Relaxed structures from a DFT study of W on Si's site in Si2ON2 (Cmc21)

They can include metastable forms and reference structures, such as a clean host or a free molecule. Learned potentials proposed many of the starting structures, and made any amorphous part.

A periodic cell (N32O16Si31W, charge +2), relaxed in HSE06:
80
Lattice="8.8846 -5.5009 0 -8.8846 -5.5009 0 0 -5.5009 -9.712" pbc="T T T"
Si -1.566 -10.188 -9.706
Si 7.103 -10.165 -9.709
O -0.171 -15.239 -9.461
O 4.485 -12.565 -9.518
O -4.482 -12.522 -9.498
O 0.003 -9.855 -9.452
N 1.948 -11.693 -8.959
N 2.511 -8.964 -8.964
N -2.634 -14.419 -8.944
N 2.602 -14.371 -8.903
N -6.948 -11.727 -8.944
N -1.953 -11.69 -8.948
N 6.927 -11.68 -8.95
N -2.487 -8.942 -8.949
Si -1.563 -11.842 -7.277
Si 1.563 -11.843 -7.282
Si -2.818 -9.088 -7.269
Si 2.865 -9.104 -7.278
Si -1.593 -6.316 -7.274
Si -5.936 -9.072 -7.186
Si 5.975 -9.068 -7.25
Si 1.56 -6.351 -7.209
O 0.006 -12.215 -7.06
O -0.007 -6.64 -7.072
O -4.392 -9.442 -7.007
O 4.417 -9.422 -6.977
N -2.511 -13.062 -6.52
N 2.529 -13.061 -6.527
N -6.932 -10.317 -6.543
N -1.888 -10.322 -6.522
N 1.909 -10.325 -6.542
N 6.934 -10.309 -6.533
N -2.49 -7.569 -6.524
N 2.51 -7.578 -6.537
Si 1.561 -10.171 -4.871
Si -5.989 -7.426 -4.857
Si -2.862 -7.418 -4.852
Si 2.9 -7.412 -4.869
Si -1.574 -4.67 -4.859
Si 1.56 -4.674 -4.853
Si -1.554 -10.166 -4.844
Si 6.029 -7.414 -4.845
O 0.014 -9.831 -4.559
O -4.434 -7.094 -4.592
O 4.456 -7.086 -4.586
O 0 -4.349 -4.627
N -1.922 -11.679 -4.093
N 1.929 -11.701 -4.137
N -6.389 -8.939 -4.117
N -2.498 -8.93 -4.103
N 2.531 -8.938 -4.139
N 6.404 -8.926 -4.1
N -1.942 -6.176 -4.101
N 1.942 -6.193 -4.115
Si 2.971 -9.033 -2.51
Si -7.334 -6.417 -2.506
Si 2.858 -3.623 -2.452
Si -2.901 -9.062 -2.445
Si 1.541 -6.354 -2.448
Si -1.577 -6.342 -2.43
Si 7.294 -6.311 -2.422
Si -2.811 -3.585 -2.43
O -4.464 -9.399 -2.182
O 4.489 -9.395 -2.169
O -0.01 -6.706 -2.188
O 0.001 -12.043 -2.118
N 2.032 -10.352 -1.776
N -2.019 -10.321 -1.667
N -6.43 -7.611 -1.688
N -2.522 -7.567 -1.669
N 2.469 -7.615 -1.665
N 6.438 -7.587 -1.667
N 1.938 -4.857 -1.681
N -1.92 -4.833 -1.667
Si -2.903 -7.393 -0.003
Si 2.931 -7.332 -0.03
Si 1.555 -4.691 -0.011
W -7.331 -4.622 -0.032
Si 2.897 -2.009 -0.042
Si -2.83 -1.945 -0.005

A periodic cell (N32O16Si31W, charge +1, net moment 1 μB), relaxed in HSE06:
80
Lattice="8.8846 -5.5009 0 -8.8846 -5.5009 0 0 -5.5009 -9.712" pbc="T T T"
Si -1.56 -10.195 -9.707
W -7.389 -10.083 -9.692
O -0.235 -15.047 -9.552
O -4.471 -12.514 -9.524
O 4.519 -12.5 -9.522
O 0.013 -9.873 -9.453
N -1.947 -11.702 -8.952
N 1.968 -11.702 -8.953
N 6.985 -11.676 -8.963
N 2.533 -8.971 -8.961
N 6.196 -8.94 -8.951
N 2.684 -14.366 -8.89
N -6.941 -11.756 -8.94
N -2.482 -8.94 -8.949
Si -1.555 -11.853 -7.283
Si 1.578 -11.857 -7.28
Si -2.814 -9.089 -7.267
Si 2.858 -9.108 -7.272
Si 5.96 -9.077 -7.255
Si -1.571 -6.314 -7.278
Si -5.922 -9.072 -7.198
Si 1.576 -6.363 -7.244
O 0.013 -12.225 -7.065
O -4.375 -9.44 -6.955
O 0.003 -6.631 -7.026
O 4.41 -9.429 -6.942
N -6.921 -10.325 -6.55
N -2.51 -13.071 -6.526
N 2.534 -13.069 -6.51
N -1.875 -10.327 -6.532
N 1.908 -10.336 -6.535
N 6.931 -10.31 -6.538
N -2.483 -7.565 -6.531
N 2.503 -7.591 -6.524
Si 1.57 -10.185 -4.858
Si -2.862 -7.424 -4.857
Si 2.891 -7.431 -4.859
Si 6.024 -7.426 -4.851
Si -1.573 -4.677 -4.862
Si 1.569 -4.688 -4.862
Si -1.55 -10.178 -4.85
Si -5.997 -7.434 -4.843
O 0.014 -9.846 -4.563
O -4.432 -7.11 -4.588
O 4.453 -7.097 -4.597
O 0.003 -4.363 -4.638
N -1.93 -11.689 -4.103
N 1.926 -11.714 -4.126
N -6.392 -8.951 -4.111
N -2.493 -8.939 -4.112
N 2.527 -8.948 -4.124
N 6.4 -8.937 -4.1
N -1.941 -6.184 -4.102
N 1.949 -6.199 -4.106
Si -2.9 -9.078 -2.452
Si 2.925 -9.079 -2.472
Si -7.332 -6.395 -2.475
Si -1.568 -6.353 -2.43
Si 1.565 -6.364 -2.433
Si 7.293 -6.332 -2.43
Si -2.835 -3.601 -2.428
Si 2.85 -3.616 -2.442
O -4.466 -9.395 -2.198
O 4.471 -9.418 -2.174
O 0.002 -6.701 -2.194
O -0.012 -12.099 -2.146
N 1.97 -10.359 -1.772
N -2.04 -10.349 -1.678
N -6.431 -7.615 -1.68
N -2.503 -7.588 -1.672
N 2.495 -7.614 -1.654
N 6.43 -7.603 -1.672
N 1.946 -4.862 -1.673
N -1.924 -4.844 -1.668
Si -2.907 -7.407 -0.008
Si 2.966 -7.358 -0.009
Si 1.578 -4.698 0
Si 7.119 -4.643 -0.011
Si 2.888 -1.979 -0.025
Si -2.813 -1.932 -0.006

A periodic cell (N32O16Si31W, net moment 2 μB), relaxed in HSE06:
80
Lattice="8.8846 -5.5009 0 -8.8846 -5.5009 0 0 -5.5009 -9.712" pbc="T T T"
W 1.4 -15.524 -9.707
Si -1.563 -10.193 -9.703
Si 1.586 -10.208 -9.711
Si 7.086 -10.112 -9.692
O 4.523 -12.478 -9.557
O -4.517 -12.482 -9.541
O -0.338 -14.964 -9.404
O 0.013 -9.891 -9.449
N -1.976 -11.698 -8.954
N 1.973 -11.709 -8.958
N 6.972 -11.661 -8.951
N 2.542 -8.985 -8.964
N 6.094 -8.933 -8.952
N 1.866 -6.296 -8.957
N -6.158 -8.864 -8.899
N -2.476 -8.929 -8.948
Si 1.581 -11.869 -7.288
Si -1.558 -11.849 -7.29
Si -2.809 -9.079 -7.264
Si 2.842 -9.105 -7.273
Si -1.564 -6.296 -7.273
Si 1.577 -6.35 -7.283
Si -5.91 -9.088 -7.234
Si 5.928 -9.065 -7.249
O 0.008 -12.225 -7.082
O -0.001 -6.595 -6.979
O -4.358 -9.43 -6.928
O 4.389 -9.419 -6.901
N -2.513 -13.06 -6.526
N 2.532 -13.084 -6.522
N -6.885 -10.338 -6.548
N -1.865 -10.321 -6.533
N 1.902 -10.346 -6.541
N 6.906 -10.296 -6.536
N -2.471 -7.557 -6.528
N 2.478 -7.595 -6.526
Si -1.537 -10.169 -4.85
Si 1.585 -10.198 -4.858
Si -6.002 -7.454 -4.858
Si -2.86 -7.418 -4.859
Si 2.888 -7.443 -4.869
Si -1.566 -4.668 -4.869
Si 1.585 -4.706 -4.878
Si 6.027 -7.411 -4.848
O 0.014 -4.377 -4.659
O 0.026 -9.846 -4.568
O -4.434 -7.123 -4.599
O 4.454 -7.097 -4.61
N -1.933 -11.671 -4.095
N 1.926 -11.734 -4.147
N -6.389 -8.967 -4.117
N 2.547 -8.96 -4.134
N -2.472 -8.926 -4.107
N 6.434 -8.914 -4.098
N -1.953 -6.169 -4.099
N 1.951 -6.213 -4.106
Si 2.935 -9.101 -2.468
Si -7.289 -6.372 -2.472
Si -2.899 -9.071 -2.45
Si 1.568 -6.377 -2.435
Si -1.574 -6.346 -2.427
Si 7.321 -6.306 -2.42
Si -2.807 -3.575 -2.428
Si 2.846 -3.626 -2.446
O 0.013 -12.062 -2.164
O -4.463 -9.412 -2.22
O 4.506 -9.359 -2.193
O -0.006 -6.704 -2.202
N 2.068 -10.394 -1.799
N -2.028 -10.327 -1.663
N -6.441 -7.641 -1.689
N -2.525 -7.572 -1.67
N 2.491 -7.62 -1.663
N 6.473 -7.587 -1.663
N 1.943 -4.872 -1.675
N -1.916 -4.833 -1.666
Si -2.964 -7.393 -0.008
Si 2.968 -7.382 -0.013
Si 2.828 -1.959 -0.022
Si -2.811 -1.917 -0.005

A periodic cell (N32O16Si31W, charge -1, net moment 1 μB), relaxed in HSE06:
80
Lattice="8.8846 -5.5009 0 -8.8846 -5.5009 0 0 -5.5009 -9.712" pbc="T T T"
Si -2.866 -13.004 -9.696
Si 2.896 -12.906 -9.689
Si -1.595 -10.232 -9.697
Si 1.57 -10.169 -9.705
Si 7.47 -10.234 -9.663
Si -2.852 -7.464 -9.69
Si 2.83 -7.37 -9.695
O -4.443 -12.668 -9.46
O 4.466 -12.609 -9.481
O -0.019 -9.903 -9.486
N -6.999 -11.66 -8.99
N 2.469 -8.921 -8.962
N -2.479 -14.517 -8.944
N 2.514 -14.369 -8.861
N -1.967 -11.734 -8.938
N 1.981 -11.661 -8.943
N 6.939 -11.749 -8.92
N -2.51 -8.987 -8.936
Si -1.558 -11.888 -7.279
Si 1.596 -11.842 -7.276
Si -2.856 -9.131 -7.258
Si 2.855 -9.067 -7.298
Si 6.009 -9.136 -7.288
Si -1.561 -6.377 -7.263
Si 1.568 -6.304 -7.346
Si -5.99 -9.094 -7.233
O 0.023 -12.187 -7.053
O -4.423 -9.439 -6.98
O 4.426 -9.409 -7.044
O 0.01 -6.648 -6.985
N 2.494 -7.555 -6.552
N -2.466 -13.136 -6.516
N 2.524 -13.073 -6.503
N -1.935 -10.381 -6.513
N 6.906 -10.379 -6.503
N -6.931 -10.328 -6.504
N 1.94 -10.321 -6.534
N -2.466 -7.633 -6.498
Si 1.581 -10.193 -4.86
Si 6.022 -7.472 -4.854
Si 2.876 -7.421 -4.891
Si -1.565 -10.228 -4.839
Si -2.858 -7.482 -4.832
Si -6.003 -7.448 -4.841
Si -1.582 -4.721 -4.842
Si 1.572 -4.694 -4.844
O 0.006 -9.896 -4.604
O -4.427 -7.156 -4.59
O 4.454 -7.127 -4.635
O -0.009 -4.392 -4.608
N -1.951 -11.733 -4.088
N 1.952 -11.712 -4.126
N -2.478 -8.987 -4.075
N 6.38 -8.979 -4.082
N -6.397 -8.949 -4.081
N 2.504 -8.928 -4.141
N -1.959 -6.224 -4.084
N 1.98 -6.191 -4.089
Si 2.851 -9.094 -2.471
Si -7.329 -6.381 -2.456
Si -2.845 -9.147 -2.395
Si -1.585 -6.375 -2.414
Si 7.312 -6.39 -2.414
Si 1.587 -6.335 -2.424
Si -2.893 -3.63 -2.412
Si 2.89 -3.589 -2.41
O -4.429 -9.452 -2.185
O 4.411 -9.446 -2.194
O 8.879 -6.774 -2.244
O 0.006 -6.6 -2.248
N 1.839 -10.324 -1.83
N -6.364 -7.573 -1.678
N -2.508 -7.619 -1.669
N 2.505 -7.593 -1.661
N 6.388 -7.633 -1.655
N -1.991 -4.878 -1.65
N 1.962 -4.833 -1.66
N -1.929 -10.397 -1.643
O -0.088 -8.485 -0.405
W 1.057 -9.754 -0.119

A periodic cell (N32O16Si31W, charge -2, net moment 2 μB), relaxed in HSE06:
80
Lattice="8.8846 -5.5009 0 -8.8846 -5.5009 0 0 -5.5009 -9.712" pbc="T T T"
W 0.976 -15.232 -9.656
Si -2.892 -13.024 -9.706
Si 2.955 -12.905 -9.708
Si -1.618 -10.25 -9.703
Si 7.432 -10.281 -9.704
Si 1.559 -10.188 -9.7
Si 2.803 -7.376 -9.701
O 0.127 -13.729 -9.556
O 4.511 -12.453 -9.587
O -4.467 -12.664 -9.488
O -0.039 -9.932 -9.466
N -7.029 -11.693 -8.979
N -2.554 -9.004 -8.953
N 6.343 -9.047 -8.979
N 2.454 -8.929 -8.963
N -2.005 -11.744 -8.942
N 2.017 -11.661 -8.94
N -6.102 -8.879 -8.933
N -1.926 -6.295 -8.929
Si -1.557 -11.898 -7.296
Si 1.599 -11.843 -7.288
Si 5.998 -9.152 -7.315
Si -5.951 -9.078 -7.288
Si -2.862 -9.138 -7.262
Si 2.845 -9.069 -7.298
Si -1.548 -6.388 -7.277
Si 1.57 -6.296 -7.336
O 0.021 -12.153 -7.041
O 4.417 -9.408 -7.039
O -4.405 -9.428 -6.881
O 0.015 -6.643 -6.944
N -2.461 -13.154 -6.539
N 2.509 -13.076 -6.511
N -1.934 -10.389 -6.53
N 6.888 -10.396 -6.523
N -6.891 -10.319 -6.522
N 1.94 -10.322 -6.528
N -2.451 -7.642 -6.508
N 2.491 -7.56 -6.543
Si -1.569 -10.238 -4.856
Si 1.581 -10.184 -4.852
Si 6.027 -7.493 -4.876
Si 2.875 -7.431 -4.881
Si -1.582 -4.743 -4.866
Si 1.584 -4.691 -4.872
Si -2.868 -7.496 -4.85
Si -6.024 -7.44 -4.849
O -0.004 -9.89 -4.617
O -4.436 -7.162 -4.61
O 4.461 -7.145 -4.65
O -0.008 -4.417 -4.647
N -1.945 -11.753 -4.119
N 1.958 -11.693 -4.112
N -2.5 -9.005 -4.092
N 6.391 -8.998 -4.103
N -6.432 -8.933 -4.086
N 2.494 -8.925 -4.12
N -1.962 -6.243 -4.094
N 1.988 -6.18 -4.098
Si -2.891 -9.164 -2.415
Si 2.841 -9.098 -2.426
Si -1.577 -6.404 -2.424
Si 7.303 -6.398 -2.439
Si -7.326 -6.304 -2.424
Si 1.592 -6.341 -2.429
Si -2.881 -3.65 -2.432
Si 2.832 -3.568 -2.415
O -0.009 -12.22 -2.256
O 0.01 -6.659 -2.261
O -4.481 -9.414 -2.21
O 4.427 -9.436 -2.22
N 1.862 -10.293 -1.762
N -2.036 -10.438 -1.673
N -2.491 -7.651 -1.672
N 6.432 -7.671 -1.673
N -6.408 -7.562 -1.676
N 2.537 -7.558 -1.681
N -1.983 -4.905 -1.665
N 1.915 -4.821 -1.667
Si -2.854 -1.969 -0.007

A periodic cell (N32O16Si31W, charge -3, net moment 3 μB), relaxed in HSE06:
80
Lattice="8.8846 -5.5009 0 -8.8846 -5.5009 0 0 -5.5009 -9.712" pbc="T T T"
Si -1.607 -10.201 -9.71
Si 1.577 -10.232 -9.684
O 4.53 -12.378 -9.628
W 1.059 -15.32 -9.492
O -4.471 -12.648 -9.529
O -0.026 -9.923 -9.493
N -2.501 -14.486 -8.999
N 1.946 -11.76 -9.027
N -7.012 -11.735 -8.968
N -2.008 -11.701 -8.951
N 6.996 -11.72 -8.961
N 2.485 -8.97 -8.973
N -5.925 -8.929 -8.979
N -2.529 -8.937 -8.962
O 0.502 -13.822 -8.34
Si 1.234 -12.51 -7.622
Si -1.641 -11.829 -7.274
Si 2.828 -9.169 -7.277
Si -5.909 -9.127 -7.312
Si -2.859 -9.063 -7.273
Si 6 -9.114 -7.341
Si 1.607 -6.365 -7.318
Si -1.525 -6.33 -7.304
O 4.444 -9.42 -7.09
O 0.026 -6.63 -6.956
O -0.094 -11.952 -6.879
O -4.376 -9.384 -6.846
N 1.964 -10.369 -6.553
N 2.406 -13.188 -6.541
N -2.535 -13.104 -6.55
N -6.829 -10.388 -6.536
N -1.997 -10.324 -6.527
N 6.923 -10.338 -6.544
N -2.449 -7.568 -6.533
N 2.512 -7.606 -6.544
Si 1.575 -10.229 -4.955
Si -1.573 -10.197 -4.87
Si 2.846 -7.486 -4.874
Si 5.992 -7.465 -4.879
Si -6.08 -7.435 -4.911
Si -2.894 -7.447 -4.877
Si -1.568 -4.704 -4.884
Si 1.611 -4.71 -4.894
O -4.474 -7.148 -4.696
O 0.015 -4.42 -4.679
O -0.013 -9.896 -4.622
O 4.428 -7.17 -4.611
N -1.996 -11.707 -4.134
N 1.937 -11.71 -4.112
N 2.453 -8.963 -4.114
N 6.415 -8.961 -4.112
N -6.422 -8.946 -4.105
N -2.495 -8.945 -4.107
N -1.983 -6.198 -4.103
N 1.97 -6.205 -4.104
Si 7.293 -6.362 -2.466
Si -2.885 -9.122 -2.435
Si 2.806 -9.14 -2.437
Si -1.577 -6.363 -2.436
Si 1.6 -6.351 -2.428
Si -7.344 -6.297 -2.431
Si -2.895 -3.619 -2.446
Si 2.825 -3.567 -2.432
O -0.033 -12.218 -2.287
O 4.42 -9.435 -2.255
O -4.473 -9.368 -2.227
O 0.005 -6.652 -2.23
N -2.02 -10.392 -1.702
N 1.839 -10.309 -1.718
N -6.442 -7.577 -1.681
N -2.476 -7.613 -1.679
N 2.529 -7.592 -1.7
N 6.421 -7.634 -1.693
N -1.983 -4.865 -1.672
N 1.942 -4.837 -1.671
Si -2.898 -7.482 -0.007
Si 3.003 -7.433 -0.034
Si 7.503 -4.69 -0.042
Si -2.833 -1.898 -0.026
Si 2.802 -1.922 0.001

A periodic cell (N32O16Si31W, charge -4, net moment 2 μB), relaxed in HSE06:
80
Lattice="8.8846 -5.5009 0 -8.8846 -5.5009 0 0 -5.5009 -9.712" pbc="T T T"
Si -2.906 -12.903 -9.698
Si 2.898 -12.932 -9.677
Si 1.629 -10.183 -9.671
Si -1.532 -10.149 -9.704
Si 2.865 -7.432 -9.707
Si 7.247 -10.125 -9.649
O 4.488 -12.553 -9.483
O -4.447 -12.523 -9.45
O 0.039 -9.86 -9.427
O -0.164 -15.176 -9.302
N 2.521 -14.423 -9.01
N -6.972 -11.74 -9.012
N -1.939 -11.67 -8.968
N -2.465 -8.893 -8.98
N 1.973 -11.68 -8.909
N 6.918 -11.655 -8.908
N 2.564 -8.97 -8.902
N 6.233 -8.914 -8.923
Si -6.065 -9.077 -7.381
Si 1.601 -6.325 -7.362
Si -1.578 -11.804 -7.287
Si -2.899 -9.039 -7.321
Si -1.551 -6.301 -7.273
Si 1.598 -11.776 -7.209
Si 2.823 -9.133 -7.181
Si 5.975 -9.046 -7.238
O -0.011 -12.086 -7.051
O -4.463 -9.317 -7.07
O 0.013 -6.603 -7.018
O 4.433 -9.358 -6.911
N -6.885 -10.35 -6.551
N -2.062 -10.322 -6.557
N 2.441 -13.115 -6.516
N -2.468 -13.048 -6.504
N 6.923 -10.3 -6.506
N -2.457 -7.564 -6.514
N 2.478 -7.575 -6.497
N 1.995 -10.363 -6.397
O -0.031 -9.657 -5.042
Si -1.56 -10.117 -4.916
Si -6.019 -7.458 -4.862
Si -1.534 -4.654 -4.851
Si 1.641 -4.721 -4.887
Si 2.889 -7.491 -4.822
Si -2.85 -7.419 -4.847
Si 6.095 -7.363 -4.809
O -4.425 -7.138 -4.66
O 0.054 -4.421 -4.658
O 4.491 -7.129 -4.611
Si 1.356 -10.203 -4.345
N -1.819 -11.615 -4.117
N -6.331 -8.999 -4.114
N -2.456 -8.907 -4.076
N 6.522 -8.872 -4.088
N -1.953 -6.155 -4.083
N 1.994 -6.204 -4.086
N 1.98 -11.793 -4.042
N 2.515 -8.941 -3.991
N 0.414 -10.397 -2.637
Si -1.112 -11.648 -2.469
Si -2.83 -9.122 -2.403
Si 1.617 -6.354 -2.413
Si -1.557 -6.322 -2.412
Si 2.917 -3.656 -2.433
Si -2.71 -3.45 -2.401
O -4.394 -9.518 -2.255
Si 2.976 -9.133 -2.301
Si -7.347 -6.476 -2.338
O 0.067 -1.807 -2.289
O 4.609 -9.285 -2.21
O 0.018 -6.675 -2.216
N -6.253 -7.703 -1.661
N -2.507 -7.563 -1.662
N 2.594 -7.502 -1.657
N 6.53 -7.453 -1.686
N -1.866 -4.795 -1.669
N 1.946 -4.846 -1.651
N -1.997 -10.345 -1.584
W 1.406 -10.191 -0.765
Si -2.827 -1.86 -0.064

A periodic cell (N32O16Si31W, charge -2), relaxed in HSE06:
80
Lattice="8.8846 -5.5009 0 -8.8846 -5.5009 0 0 -5.5009 -9.712" pbc="T T T"
Si 2.97 -12.892 -9.703
Si 1.548 -10.169 -9.697
Si 2.825 -7.363 -9.693
W 1.021 -15.335 -9.577
O 4.52 -12.392 -9.597
O -4.442 -12.689 -9.502
O -0.053 -9.919 -9.479
O 0.256 -13.823 -9.277
N -1.979 -11.763 -8.957
N 6.397 -9.069 -9.005
N -2.585 -9.015 -8.963
N 2.433 -8.9 -8.953
N -1.882 -6.322 -8.961
N -6.972 -11.668 -8.92
N 2.018 -11.642 -8.94
N -5.995 -8.873 -8.939
Si -1.546 -11.908 -7.303
Si 1.606 -11.829 -7.287
Si 6.026 -9.17 -7.349
Si -5.913 -9.054 -7.293
Si -2.868 -9.148 -7.267
Si 2.862 -9.064 -7.296
Si -1.534 -6.403 -7.303
Si 1.576 -6.316 -7.287
O 4.435 -9.41 -7.082
O 0.032 -12.133 -7.013
O 0.024 -6.685 -6.933
O -4.399 -9.45 -6.825
N -2.453 -13.172 -6.556
N -6.948 -10.272 -6.561
N 2.526 -13.057 -6.512
N -1.935 -10.399 -6.547
N 6.899 -10.415 -6.538
N 1.952 -10.307 -6.521
N -2.455 -7.647 -6.526
N 2.516 -7.556 -6.522
Si -1.582 -10.254 -4.87
Si -2.867 -7.506 -4.864
Si 6.02 -7.516 -4.896
Si 2.873 -7.42 -4.857
Si -1.596 -4.757 -4.876
Si 1.563 -4.654 -4.881
Si 1.57 -10.165 -4.849
Si -6.021 -7.412 -4.846
O -0.019 -9.894 -4.629
O 4.461 -7.151 -4.644
O -4.431 -7.148 -4.608
O -0.027 -4.4 -4.646
N -1.951 -11.776 -4.146
N 1.964 -11.665 -4.097
N -2.518 -9.021 -4.11
N 6.352 -9.028 -4.117
N -6.452 -8.901 -4.087
N 2.46 -8.902 -4.098
N -1.946 -6.263 -4.105
N 1.988 -6.145 -4.107
Si 7.263 -6.421 -2.461
Si -2.898 -9.178 -2.428
Si 2.796 -9.078 -2.401
Si -1.571 -6.412 -2.431
Si -7.387 -6.279 -2.425
Si 1.598 -6.309 -2.429
Si -2.928 -3.676 -2.441
Si 2.816 -3.525 -2.412
O -0.047 -12.259 -2.279
O 4.377 -9.478 -2.217
O -4.498 -9.361 -2.215
O 0.02 -6.647 -2.24
N 1.724 -10.235 -1.762
N -2.074 -10.469 -1.701
N -2.461 -7.673 -1.683
N 6.391 -7.695 -1.694
N -6.428 -7.511 -1.664
N 2.547 -7.524 -1.681
N -2.008 -4.919 -1.674
N 1.908 -4.786 -1.666
Si -2.861 -7.55 -0.006
Si -1.633 -4.753 -0.001
Si 7.518 -4.806 -0.046
Si -2.865 -1.966 -0.02

A periodic cell (N32O16Si31W, charge -3, net moment 1 μB), relaxed in HSE06:
80
Lattice="8.8846 -5.5009 0 -8.8846 -5.5009 0 0 -5.5009 -9.712" pbc="T T T"
Si 2.971 -12.91 -9.708
Si 1.559 -10.187 -9.695
Si 2.812 -7.376 -9.702
O 4.519 -12.387 -9.627
W 0.955 -15.231 -9.494
O -4.453 -12.674 -9.516
O -0.046 -9.93 -9.477
O 0.198 -13.717 -9.132
N -1.997 -11.75 -8.958
N -6.992 -11.702 -8.962
N 6.341 -9.062 -9.008
N -2.578 -9.005 -8.971
N 2.456 -8.929 -8.961
N -1.89 -6.313 -8.968
N 2.026 -11.655 -8.937
N -5.969 -8.881 -8.949
Si -1.551 -11.896 -7.309
Si 1.597 -11.842 -7.289
Si 6.015 -9.16 -7.346
Si -5.942 -9.078 -7.307
Si -2.875 -9.127 -7.274
Si 2.852 -9.062 -7.294
Si -1.519 -6.378 -7.317
Si 1.558 -6.282 -7.337
O 4.429 -9.395 -7.054
O 0.019 -12.077 -6.981
O 0.022 -6.686 -6.911
O -4.401 -9.415 -6.836
N -2.452 -13.161 -6.558
N -1.952 -10.387 -6.551
N 2.492 -13.082 -6.512
N 6.883 -10.407 -6.535
N -6.863 -10.326 -6.508
N 1.964 -10.322 -6.522
N -2.447 -7.629 -6.535
N 2.487 -7.56 -6.535
Si -1.579 -10.245 -4.879
Si -2.871 -7.499 -4.876
Si 6.023 -7.507 -4.898
Si -6.036 -7.434 -4.852
Si 2.864 -7.438 -4.875
Si -1.585 -4.755 -4.884
Si 1.587 -4.69 -4.872
Si 1.579 -10.183 -4.849
O 4.458 -7.161 -4.66
O -0.011 -4.426 -4.658
O -0.014 -9.895 -4.642
O -4.441 -7.16 -4.629
N -1.952 -11.764 -4.148
N 1.956 -11.687 -4.103
N -2.511 -9.009 -4.114
N 6.382 -9.013 -4.121
N -6.449 -8.923 -4.083
N 2.471 -8.92 -4.103
N -1.958 -6.255 -4.105
N 1.988 -6.176 -4.09
Si 7.282 -6.404 -2.46
Si -2.897 -9.179 -2.431
Si 2.802 -9.109 -2.394
Si -1.577 -6.412 -2.433
Si -7.352 -6.276 -2.406
Si 1.597 -6.338 -2.422
Si -2.905 -3.662 -2.448
Si 2.815 -3.55 -2.414
O -0.03 -12.239 -2.285
O 4.405 -9.45 -2.239
O -4.496 -9.382 -2.227
O 0.011 -6.659 -2.243
N -2.082 -10.466 -1.701
N 1.809 -10.278 -1.737
N -2.477 -7.666 -1.687
N 6.418 -7.688 -1.698
N -6.428 -7.551 -1.672
N 2.543 -7.545 -1.682
N -1.996 -4.913 -1.678
N 1.909 -4.812 -1.665
Si -2.879 -7.543 -0.008
Si 7.512 -4.773 -0.023
Si -1.63 -4.747 -0.002
Si -2.862 -1.956 -0.03

A periodic cell (N32O16Si31W, charge +2), relaxed in DD-RSH-CAM:
80
Lattice="8.8846 -5.5009 0 -8.8846 -5.5009 0 0 -5.5009 -9.712" pbc="T T T"
Si -1.571 -10.197 -9.703
Si 7.1 -10.177 -9.706
O 4.482 -12.642 -9.553
O -0.169 -15.313 -9.498
O -4.477 -12.596 -9.531
O 0.003 -9.926 -9.489
N -2.591 -14.414 -8.932
N 2.563 -14.364 -8.89
N -6.915 -11.72 -8.931
N -1.986 -11.682 -8.935
N 1.984 -11.684 -8.944
N 6.885 -11.675 -8.934
N 2.475 -8.955 -8.95
N -2.451 -8.934 -8.936
Si -1.569 -11.832 -7.275
Si 1.569 -11.831 -7.278
Si -2.814 -9.077 -7.267
Si 2.859 -9.092 -7.274
Si -1.598 -6.308 -7.271
Si -5.944 -9.06 -7.182
Si 5.983 -9.059 -7.248
Si 1.561 -6.341 -7.203
O 0.006 -12.141 -7.094
O -0.007 -6.566 -7.109
O -4.394 -9.367 -7.044
O 4.418 -9.347 -7.016
N -2.474 -13.07 -6.507
N 2.491 -13.069 -6.511
N -6.897 -10.326 -6.526
N -1.928 -10.329 -6.509
N 1.948 -10.332 -6.526
N 6.898 -10.318 -6.518
N -2.453 -7.576 -6.509
N 2.47 -7.584 -6.52
Si 1.567 -10.18 -4.867
Si -5.995 -7.436 -4.852
Si 2.894 -7.421 -4.864
Si -1.58 -4.681 -4.855
Si -1.561 -10.176 -4.842
Si -2.856 -7.428 -4.848
Si 6.035 -7.425 -4.844
Si 1.565 -4.684 -4.847
O 0 -4.424 -4.664
O 0.012 -9.902 -4.6
O -4.434 -7.167 -4.631
O 4.456 -7.157 -4.626
N -1.957 -11.674 -4.08
N 1.966 -11.692 -4.119
N -6.426 -8.93 -4.1
N -2.463 -8.924 -4.088
N 2.495 -8.929 -4.121
N 6.441 -8.919 -4.086
N -1.979 -6.17 -4.086
N 1.978 -6.185 -4.098
Si 2.964 -9.02 -2.506
Si -7.33 -6.408 -2.502
Si -2.894 -9.055 -2.44
Si -1.583 -6.332 -2.427
Si 1.548 -6.341 -2.442
Si 7.29 -6.303 -2.419
Si -2.805 -3.574 -2.428
Si 2.854 -3.612 -2.448
O 0.003 -11.977 -2.157
O -4.465 -9.325 -2.217
O 4.489 -9.321 -2.208
O -0.009 -6.631 -2.223
N 2.065 -10.357 -1.756
N -2.058 -10.333 -1.655
N -6.464 -7.616 -1.673
N -2.484 -7.576 -1.655
N 6.475 -7.593 -1.653
N 1.975 -4.862 -1.665
N -1.958 -4.839 -1.654
N 2.437 -7.621 -1.65
Si -2.893 -7.406 0
Si 2.926 -7.34 -0.027
Si 1.561 -4.699 -0.007
W -7.323 -4.635 -0.026
Si -2.827 -1.955 -0.002
Si 2.893 -2.021 -0.039
